Tetragonal LaHf2In3 from first principles

LaHf2In3 was derived from LaSc2In3 (P4/mmm) by replacing Sc by Hf.

r2SCAN: meta-GGA DFT (our DFT code), gave the structure
HSE06: hybrid DFT (our DFT code), at the r2SCAN geometry
PBEsol: plane-wave DFT (our DFT code), relaxed for itself
PET-OMat-S: machine-learned potential, relaxed for itself

Computing times, on virtual CPUs of a shared Intel Xeon server
Method | k-points | One run
r2SCAN (our DFT code) | 11×11×4 | 1.7 min on 1 CPU
r2SCAN (VASP) | 11×11×4 | not given
PBEsol (our DFT code) | 11×11×4 | 71 s on 1 CPU
r2SCAN (our DFT code, second run) | 11×11×4 | 73 s on 1 CPU
rMS-RPBEl (VASP) | 11×11×4 | not given
HSE06 (our DFT code) | 9×9×3 | 67 s on 6 CPUs
PET-OMat-S | n/a | under 1 s on 1 CPU
One run is the wall time to compute the 6-atom cell from scratch, at fixed geometry with those k-points, plus any analysis of its bands, orbitals and charges, which differs between methods.

A machine-learned potential finds that this structure, once disturbed, distorts and gains at least 65 meV per atom. HSE06 tends to make a metal's bands too wide and its moments too large, so a GGA is often nearer to measurement. The density of states is a broadened average over interpolated bands, and can be 20% or more from the value at the Fermi level itself.

The crystal is tetragonal (P4/mmm). Its primitive cell in POSCAR format:
LaHf2In3
1.0
3.7812 0 0
0 3.7812 0
0 0 10.2923
Hf In La
2 3 1
Direct
0 0 0.3543
0 0 0.6457
0.5 0.5 0.5
0.5 0.5 0.2043
0.5 0.5 0.7957
0 0 0

Property | r2SCAN | HSE06 | PBEsol | PET-OMat-S
Formation energy (eV/atom) | −0.267 | n/a | −0.223 | −0.173
Volume per atom (Å³) | 24.53 | n/a | 23.72 | 24.81
Density of states at E_F (states/eV per atom) | 0.64 | 0.42 | 0.79 | n/a
Highest phonon at Γ (cm⁻¹) | n/a | n/a | 150 | 151

It has no band gap in r2SCAN. It has none in HSE06 either.

At 0 K, PBEsol finds it unstable against strain.